Monoclinic Tl2PbICl3 from first principles

Tl2PbICl3 was built from Tl2PbI4 (C2/m) by replacing 75% of the I by Cl in an ordered pattern.

PBEsol: plane-wave DFT (our DFT code), gave the structure
HSE06: hybrid DFT (our DFT code), relaxed for itself
SevenNet-0: machine-learned potential, relaxed for itself

Computing times, on virtual CPUs of a shared AMD EPYC server
Method | k-points | One run
PBEsol (our DFT code) | 5×5×3 | 42 s on 1 CPU
MVS (VASP) | 5×5×3 | not given
r2SCAN (VASP) | 5×5×3 | not given
DD-RSH-CAM (VASP) | 3×3×2 | not given
HSE06 (our DFT code) | 4×4×2 | 76 s on 2 CPUs
SevenNet-0 | n/a | under 1 s on 1 CPU
One run is the wall time to compute the 7-atom cell from scratch, at fixed geometry with those k-points, plus any analysis of its bands, orbitals and charges, which differs between methods. One run of DD-RSH-CAM (VASP) leaves out the run for its permittivity. Semilocal runs correct the energies, forces and stresses of HSE06 (our DFT code) for a coarse k-mesh, and a single run's time leaves them out.

The cell's proportions changed by 26% as it relaxed. Spin-orbit coupling is left out of the properties listed below, though the crystal holds I, Pb and Tl. The formation energy's elemental references include the I2 molecule. The HSE06 k-mesh is coarse, which can put its gap about 0.05 eV off.

The crystal is monoclinic (Cm). Its primitive cell in POSCAR format:
Tl2PbICl3
1.0
0 0 -4.3822
-6.8412 -4.889 2.1911
-0.4972 8.3742 0
Cl I Tl Pb
3 1 2 1
Direct
0.873 0.7459 0.6099
0.1363 0.2726 0.3992
0.3741 0.7482 0.007
0.6185 0.237 0.9739
0.7161 0.4322 0.6888
0.2929 0.5857 0.3127
0.9892 0.9783 0.0084

Property | Method and value
Band gap (eV) | PBEsol gives 2.56, HSE06 gives 3.55
Formation energy (eV/atom) | PBEsol gives −0.973, HSE06 gives −1.049, SevenNet-0 gives −1.069
Volume per atom (Å³) | PBEsol gives 37.39, HSE06 gives 40.39, SevenNet-0 gives 39.86
Bulk modulus (GPa) | SevenNet-0 gives 11
Harmonic-mean electron mass (m_e) | PBEsol gives 0.712, HSE06 gives 0.759
Harmonic-mean hole mass (m_e) | PBEsol gives 1.04

In PBEsol the gap is indirect; the valence edge is mainly Cl p and I p; the conduction edge is mainly Pb p and Tl p. Local-orbital LDA in the program CP2K has no result, as its relaxation didn't settle in 14 steps.

At 0 K, PBEsol finds almost no stiffness against one strain, though r2SCAN in the program VASP finds no imaginary vibration at the zone centre.